Relaxed structures: LiPN2

Biaxial strain was applied to LiPN2 in the (001) plane. Positive strain is tensile. The atoms and the rest of the lattice relaxed, so that the only stress is the imposed one.

LiPN2 (I-42d), relaxed in PBE (Quantum ESPRESSO):
{"group": "I-42d", "cell": {"a": 4.56, "c": 7.322}, "sites": [["Li", "4b", 0, 0, 0.5], ["N", "8d", 0.1693, 0.25, 0.125], ["P", "4a", 0, 0, 0]]}

LiPN2 (I-42d), relaxed in optB88-vdW (VASP):
{"group": "I-42d", "cell": {"a": 4.546, "c": 7.278}, "sites": [["Li", "4b", 0, 0, 0.5], ["N", "8d", 0.1698, 0.25, 0.125], ["P", "4a", 0, 0, 0]]}

LiPN2 (I-42d), -0.5% biaxial strain in the (001) plane, relaxed in PBE (Quantum ESPRESSO):
{"group": "I-42d", "cell": {"a": 4.537, "c": 7.362}, "sites": [["Li", "4b", 0, 0, 0.5], ["N", "8d", 0.1702, 0.25, 0.125], ["P", "4a", 0, 0, 0]]}

LiPN2 (I-42d), -0.5% biaxial strain in the (001) plane, relaxed in optB88-vdW (VASP):
{"group": "I-42d", "cell": {"a": 4.523, "c": 7.319}, "sites": [["Li", "4b", 0, 0, 0.5], ["N", "8d", 0.1708, 0.25, 0.125], ["P", "4a", 0, 0, 0]]}

LiPN2 (I-42d), -1% biaxial strain in the (001) plane, relaxed in PBE (Quantum ESPRESSO):
{"group": "I-42d", "cell": {"a": 4.514, "c": 7.403}, "sites": [["Li", "4b", 0, 0, 0.5], ["N", "8d", 0.1712, 0.25, 0.125], ["P", "4a", 0, 0, 0]]}

LiPN2 (I-42d), -1% biaxial strain in the (001) plane, relaxed in optB88-vdW (VASP):
{"group": "I-42d", "cell": {"a": 4.501, "c": 7.361}, "sites": [["Li", "4b", 0, 0, 0.5], ["N", "8d", 0.1717, 0.25, 0.125], ["P", "4a", 0, 0, 0]]}

LiPN2 (I-42d), -1.5% biaxial strain in the (001) plane, relaxed in PBE (Quantum ESPRESSO):
{"group": "I-42d", "cell": {"a": 4.492, "c": 7.443}, "sites": [["Li", "4b", 0, 0, 0.5], ["N", "8d", 0.1723, 0.25, 0.125], ["P", "4a", 0, 0, 0]]}

LiPN2 (I-42d), -1.5% biaxial strain in the (001) plane, relaxed in optB88-vdW (VASP):
{"group": "I-42d", "cell": {"a": 4.478, "c": 7.403}, "sites": [["Li", "4b", 0, 0, 0.5], ["N", "8d", 0.1727, 0.25, 0.125], ["P", "4a", 0, 0, 0]]}

LiPN2 (I-42d), -1.5% biaxial strain in the (001) plane, other dimensions held, relaxed in PBE (Quantum ESPRESSO):
{"group": "I-42d", "cell": {"a": 4.492, "c": 7.322}, "sites": [["Li", "4b", 0, 0, 0.5], ["N", "8d", 0.1741, 0.25, 0.125], ["P", "4a", 0, 0, 0]]}

LiPN2 (I-42d), -1.5% biaxial strain in the (001) plane, other dimensions held, relaxed in optB88-vdW (VASP):
{"group": "I-42d", "cell": {"a": 4.478, "c": 7.278}, "sites": [["Li", "4b", 0, 0, 0.5], ["N", "8d", 0.1744, 0.25, 0.125], ["P", "4a", 0, 0, 0]]}
